NaAg4Br5 (I4/mmm)

NaAg4Br5 was modelled from NaAg4Cl5 (I4/mmm) by replacing Cl by Br.

Method
The geometry is from r2SCAN (500 eV cutoff) under symmetry constraints. Single-point runs followed with the hybrid HSE06. Values from PBEsol follow a separate relaxation.

Computing times, on virtual CPUs of a shared Intel Xeon server
Method | k-points | One run
r2SCAN | 6×6×6 | 60 s on 1 CPU
PBEsol | 6×6×6 | 68 s on 1 CPU
r2SCAN+D3(BJ)-ATM | 6×6×6 | 43 s on 1 CPU
HSE06 | 3×3×3 | 72 s on 1 CPU
DSH+SOC | 3×3×3 | 4.3 min on 4 CPUs
One run is the wall time to compute the 10-atom cell from scratch, at fixed geometry with those k-points, plus any analysis of its bands, orbitals and charges, which differs between methods. One run of DSH+SOC leaves out the run for its permittivity.

The formation energy's elemental references include the Br2 molecule.

Structure
data_NaAg4Br5
_symmetry_space_group_name_H-M 'I4/mmm'
_symmetry_Int_Tables_number 139
_cell_length_a 4.109
_cell_length_b 4.109
_cell_length_c 29.044
_cell_angle_alpha 90
_cell_angle_beta 90
_cell_angle_gamma 90
loop_
_atom_site_label
_atom_site_fract_x
_atom_site_fract_y
_atom_site_fract_z
Na1 0 0 0
Br1 0 0 0.5
Br2 0 0 0.1019
Br3 0 0 0.2999
Ag1 0 0 0.2011
Ag2 0 0 0.3996

Properties
Property | r2SCAN | HSE06 | PBEsol
Band gap (eV) | 1.49 | 2.24 | 0.68
Formation energy (eV/atom) | −0.815 | n/a | −0.634
Volume per atom (Å³) | 24.52 | n/a | 23.29
Bulk modulus (GPa) | n/a | n/a | 44
Harmonic-mean electron mass (m_e) | 0.238 | n/a | 0.200
Harmonic-mean hole mass (m_e) | 0.73 | n/a | 0.64

In r2SCAN the gap is indirect; the valence edge is mainly Br p and Ag d; the conduction edge is mainly Ag s and Br s. The tight-binding model GFN1-xTB disagrees on the harmonic-mean electron mass, giving 0.557 m_e. The hybrid DSH+SOC in a DFT program disagrees on the band gap, giving 3.27 eV.

Stability
At 0 K, r2SCAN finds a vibration that is very soft or unstable.